Relaxed structures: CdHg4S5

Films of CdHg4S5 with (100) faces were cut to different thicknesses. Each has the bulk's composition, and bare surfaces. Indices refer to the conventional cell of the ordered crystal (Imm2). On the cubic axes of the simpler crystal in which Cd and Hg aren't told apart, (100) is of the type {110}. The in-plane lattice was held at the bulk's, and all atoms relaxed.

The (100) surface of CdHg4S5 (Imm2), 4.2 Å film, relaxed in r2SCAN (VASP):
20
Lattice="5.9207 0 0 0 20.9535 0 0 0 15.08" pbc="T T F"
S 4.224 2.109 6.299
S 4.226 6.293 6.3
S 4.226 14.66 6.3
S 4.224 18.844 6.299
S 4.258 10.477 6.351
Cd 3.202 0 7.151
Hg 3.154 4.207 7.185
Hg 3.169 8.387 7.207
Hg 3.169 12.566 7.207
Hg 3.154 16.746 7.185
Hg 0.208 2.09 7.873
Hg 0.193 6.269 7.895
Cd 0.241 10.477 7.929
Hg 0.193 14.684 7.895
Hg 0.208 18.864 7.873
S 1.298 0 8.729
S 1.265 4.184 8.78
S 1.264 8.368 8.78
S 1.264 12.586 8.78
S 1.265 16.77 8.78

The (100) surface of CdHg4S5 (Imm2), 4.2 Å film, relaxed in PBEsol (VASP):
20
Lattice="5.8727 0 0 0 20.7776 0 0 0 15.08" pbc="T T F"
S 4.192 2.085 6.299
S 4.193 6.239 6.307
S 4.22 10.389 6.348
S 4.193 14.539 6.307
S 4.192 18.692 6.299
Cd 3.169 0 7.161
Hg 3.13 4.164 7.181
Hg 3.142 8.315 7.206
Hg 3.142 12.463 7.206
Hg 3.13 16.614 7.181
Hg 0.206 2.074 7.874
Hg 0.194 6.225 7.899
Cd 0.232 10.389 7.919
Hg 0.194 14.553 7.899
Hg 0.206 18.703 7.874
S 1.284 0 8.732
S 1.257 4.15 8.773
S 1.256 8.303 8.781
S 1.256 12.474 8.781
S 1.257 16.627 8.773

The (100) surface of CdHg4S5 (Imm2), 6.2 Å film, relaxed in r2SCAN (VASP):
30
Lattice="5.9207 0 0 0 20.9535 0 0 0 17.16" pbc="T T F"
S 4.391 2.07 6.322
S 4.408 6.266 6.332
S 4.408 14.688 6.332
S 4.391 18.884 6.322
S 4.447 10.477 6.381
Cd 3.136 0 6.866
Hg 3.194 4.177 6.888
Hg 3.25 8.382 6.901
Hg 3.25 12.571 6.901
Hg 3.194 16.776 6.888
S 1.309 0 8.58
Hg 5.597 2.072 8.58
S 1.295 4.153 8.58
Hg 5.673 6.26 8.58
S 1.321 8.359 8.58
Cd 5.796 10.477 8.58
S 1.321 12.594 8.58
Hg 5.673 14.694 8.58
S 1.295 16.8 8.58
Hg 5.597 18.882 8.58
Cd 3.136 0 10.294
Hg 3.194 4.177 10.272
Hg 3.25 8.382 10.259
Hg 3.25 12.571 10.259
Hg 3.194 16.776 10.272
S 4.391 2.07 10.838
S 4.408 6.266 10.828
S 4.447 10.477 10.779
S 4.408 14.688 10.828
S 4.391 18.884 10.838

The (100) surface of CdHg4S5 (Imm2), 6.2 Å film, relaxed in PBEsol (VASP):
30
Lattice="5.8727 0 0 0 20.7776 0 0 0 17.16" pbc="T T F"
S 4.362 2.052 6.336
S 4.374 6.211 6.346
S 4.374 14.566 6.346
S 4.362 18.725 6.336
S 4.412 10.389 6.388
Cd 3.121 0 6.898
Hg 3.169 4.138 6.915
Hg 3.221 8.309 6.925
Hg 3.221 12.468 6.925
Hg 3.169 16.639 6.915
S 1.288 0 8.58
Hg 5.561 2.055 8.58
S 1.275 4.122 8.58
Hg 5.626 6.213 8.58
S 1.302 8.292 8.58
Cd 5.727 10.389 8.58
S 1.302 12.486 8.58
Hg 5.626 14.564 8.58
S 1.275 16.656 8.58
Hg 5.561 18.722 8.58
Hg 3.169 4.138 10.245
Hg 3.221 8.309 10.235
Hg 3.221 12.468 10.235
Hg 3.169 16.639 10.245
Cd 3.121 0 10.262
S 4.362 2.052 10.824
S 4.374 6.211 10.814
S 4.412 10.389 10.772
S 4.374 14.566 10.814
S 4.362 18.725 10.824

The (100) surface of CdHg4S5 (Imm2), 8.3 Å film, relaxed in r2SCAN (VASP):
40
Lattice="5.9207 0 0 0 20.9535 0 0 0 19.24" pbc="T T F"
S 4.313 2.095 6.294
S 4.27 6.298 6.261
S 4.394 10.477 6.322
S 4.27 14.655 6.261
S 4.313 18.858 6.294
Cd 3.237 0 7.098
Hg 3.207 4.195 7.106
Hg 3.211 8.435 7.098
Hg 3.211 12.519 7.098
Hg 3.207 16.758 7.106
Hg 0.042 6.292 8.068
Hg 0.042 14.661 8.068
Hg 0.016 2.171 8.18
Hg 0.016 18.782 8.18
Cd 5.849 10.477 8.38
S 1.339 0 8.706
S 1.339 8.378 8.739
S 1.339 12.576 8.739
S 1.356 4.223 8.77
S 1.356 16.73 8.77
S 4.299 2.099 10.501
S 4.316 6.253 10.47
S 4.299 10.477 10.534
S 4.316 14.7 10.47
S 4.299 18.854 10.501
Cd 2.889 0 10.86
Hg 2.977 8.305 11.06
Hg 2.977 12.648 11.06
Hg 3.003 4.184 11.172
Hg 3.003 16.769 11.172
Hg 0.25 2.042 12.142
Hg 0.247 6.282 12.134
Cd 0.277 10.477 12.142
Hg 0.247 14.672 12.134
Hg 0.25 18.911 12.142
S 1.433 0 12.918
S 1.353 8.382 12.946
S 1.353 12.572 12.946
S 1.31 4.178 12.979
S 1.31 16.775 12.979

The (100) surface of CdHg4S5 (Imm2), 8.3 Å film, relaxed in PBEsol (VASP):
40
Lattice="5.8727 0 0 0 20.7776 0 0 0 19.24" pbc="T T F"
S 4.298 2.073 6.312
S 4.266 6.236 6.294
S 4.358 10.389 6.343
S 4.266 14.541 6.294
S 4.298 18.705 6.312
Cd 3.209 0 7.101
Hg 3.187 4.151 7.104
Hg 3.2 8.342 7.099
Hg 3.2 12.435 7.099
Hg 3.187 16.627 7.104
Hg 5.87 6.235 8.182
Hg 5.87 14.543 8.182
Hg 5.844 2.123 8.257
Hg 5.844 18.654 8.257
Cd 5.794 10.389 8.391
S 1.34 0 8.714
S 1.337 8.315 8.736
S 1.337 12.463 8.736
S 1.351 4.172 8.765
S 1.351 16.606 8.765
S 4.274 2.074 10.504
S 4.287 6.217 10.475
S 4.276 10.389 10.526
S 4.287 14.561 10.475
S 4.274 18.703 10.504
Cd 2.858 0 10.849
Hg 2.907 8.266 10.983
Hg 2.907 12.512 10.983
Hg 2.934 4.154 11.058
Hg 2.934 16.624 11.058
Hg 0.264 2.047 12.141
Hg 0.251 6.238 12.136
Cd 0.273 10.389 12.139
Hg 0.251 14.54 12.136
Hg 0.264 18.731 12.141
S 1.421 0 12.897
S 1.33 4.153 12.946
S 1.361 8.316 12.928
S 1.361 12.462 12.928
S 1.33 16.625 12.946
